Computed properties of K5CuSbAs (R3m)

K5CuSbAs was built from Cs5CuSb2 (R-3m) by replacing 50% of the Sb by As in an ordered pattern, then replacing Cs by K.

Our DFT code relaxed the cell in HSE06, with our DFT code's soft PAW datasets, plane waves to 420 eV, Gaussian smearing of 0.02 eV, and energies, forces and stresses corrected to twice the k-points along each axis by r2SCAN's change. A copy was also relaxed with r2SCAN (our DFT code) and r2SCAN+D3(BJ)+SOC (our DFT code).

Computing times, on virtual CPUs of a shared AMD EPYC server
Method | k-points | One run
HSE06 (our DFT code) | 3×3×3 | 86 s on 1 CPU
r2SCAN (our DFT code) | 5×5×5 | 72 s on 1 CPU
r2SCAN+D3(BJ)+SOC (our DFT code) | 5×5×5 | 55 s on 2 CPUs
ωB97X (VASP) | 3×3×3 | not given
One run is the wall time to compute the 8-atom cell from scratch, at fixed geometry with those k-points, plus any analysis of its bands, orbitals and charges, which differs between methods. Semilocal runs correct the energies, forces and stresses of HSE06 (our DFT code) for a coarse k-mesh, and a single run's time leaves them out.

The HSE06 k-mesh is coarse, which can put its gap about 0.05 eV off.

Band gap (eV): HSE06 gives 1.29, r2SCAN gives 1.18, r2SCAN+D3(BJ)+SOC gives 1.20
Formation energy (eV/atom): HSE06 gives −0.416, r2SCAN gives −0.474, r2SCAN+D3(BJ)+SOC gives −0.480
Volume per atom (Å³): HSE06 gives 33.94, r2SCAN gives 33.31, r2SCAN+D3(BJ)+SOC gives 32.22
Harmonic-mean electron mass (m_e): r2SCAN gives 0.232, r2SCAN+D3(BJ)+SOC gives 0.237

In HSE06 the gap is indirect. ωB97X typically makes a semiconductor's gap 4.2 eV too wide. The hybrid ωB97X in the program VASP disagrees on the band gap, giving 5.15 eV. LDA in the program Quantum ESPRESSO disagrees on the band gap, giving 0.50 eV. mBJ in the program VASP has no result, as it failed a test of convergence.

At 0 K, HSE06 finds no imaginary vibration at the zone centre.

The crystal is trigonal (R3m). Its primitive cell in fractional coordinates:
a, b, c = 5.848, 5.848, 9.771 Å; α, β, γ = 90°, 107.41°, 120°
Cu 0.9874 0.4937 0.4811
As 0.8198 0.4099 0.2298
Sb 0.1712 0.5856 0.7568
K 0.0029 0.0014 0.0043
K 0.2708 0.1354 0.4062
K 0.733 0.8665 0.5996
K 0.574 0.287 0.861
K 0.4409 0.7204 0.1613